Relaxed structures: SnWO5

In SnWO5, one Sn atom in 4 was replaced by Al or Nb. All runs used one cell of 28 atoms, in which the atoms and the lattice relaxed.

SnWO5 (Pmc21), relaxed in PBEsol (VASP):
{"group": "Pmc2_1", "cell": {"a": 3.759, "b": 7.682, "c": 6.39}, "sites": [["O", "2a", 0, 0.1399, 0.2482], ["O", "2a", 0, 0.3833, 0.7415], ["O", "2b", 0.5, 0.1567, 0.5702], ["O", "2b", 0.5, 0.1684, 0.9402], ["O", "2b", 0.5, 0.4899, 0.4868], ["Sn", "2b", 0.5, 0.0695, 0.2581], ["W", "2b", 0.5, 0.3608, 0.7549]]}

Al substituting for Sn in SnWO5 (Pmc21), 1 in 4, relaxed in PBEsol (VASP):
28
Lattice="-3.7545 -0.0004 -6.2365 3.7545 -0.0004 -6.2365 0 -7.7594 -0.0005" pbc="T T T"
O 0 -4.868 -10.913
O 0 -1.033 -10.913
O -1.877 -3.954 -9.32
O -1.877 -1.322 -8.982
O 1.877 -1.125 -8.937
Sn -1.877 -7.285 -7.796
Al 1.877 -7.283 -7.798
O 0.086 -6.966 -7.797
W -1.877 -2.852 -7.797
O 0.039 -2.942 -7.795
W 1.877 -2.625 -7.796
O 1.877 -1.124 -6.655
O -1.877 -1.32 -6.609
O -1.877 -3.951 -6.268
O 1.877 -3.7 -6.131
O 1.877 -6.419 -5.979
O -1.877 -6.522 -5.838
W 1.877 -4.966 -4.779
O 0 -4.868 -4.677
O 0 -1.032 -4.677
Sn -1.877 -0.483 -4.67
Sn 1.877 -0.484 -4.685
W -1.877 -4.964 -4.578
O 1.877 -6.524 -3.519
O -1.877 -6.42 -3.378
O -1.877 -3.702 -3.222
O -0.086 -6.966 -1.56
O -0.039 -2.942 -1.558

Nb substituting for Sn in SnWO5 (Pmc21), 1 in 4, relaxed in PBEsol (VASP):
28
Lattice="-3.7769 -0.0004 -6.3267 3.7769 -0.0004 -6.3267 0 -7.7022 -0.0005" pbc="T T T"
O 0 -4.818 -11.075
O 0 -1.05 -11.072
O -1.888 -1.224 -9.08
O 1.888 -1.184 -9.057
Sn -1.888 -7.161 -7.909
Nb 1.888 -7.208 -7.909
O 0.072 -6.768 -7.907
O 0.006 -2.896 -7.91
W -1.888 -2.76 -7.908
W 1.888 -2.777 -7.908
O 1.888 -1.184 -6.759
O -1.888 -1.223 -6.736
O -1.888 -3.831 -6.311
O 1.888 -3.831 -6.325
O 1.888 -6.474 -5.968
O -1.888 -6.452 -5.944
Sn -1.888 -0.522 -4.754
W -1.888 -4.918 -4.746
W 1.888 -4.918 -4.746
O 0 -4.817 -4.749
O 0 -1.049 -4.746
Sn 1.888 -0.523 -4.736
O -1.888 -6.473 -3.521
O 1.888 -6.453 -3.549
O -1.888 -3.833 -3.164
O 1.888 -3.833 -3.177
O -0.072 -6.767 -1.58
O -0.006 -2.895 -1.583
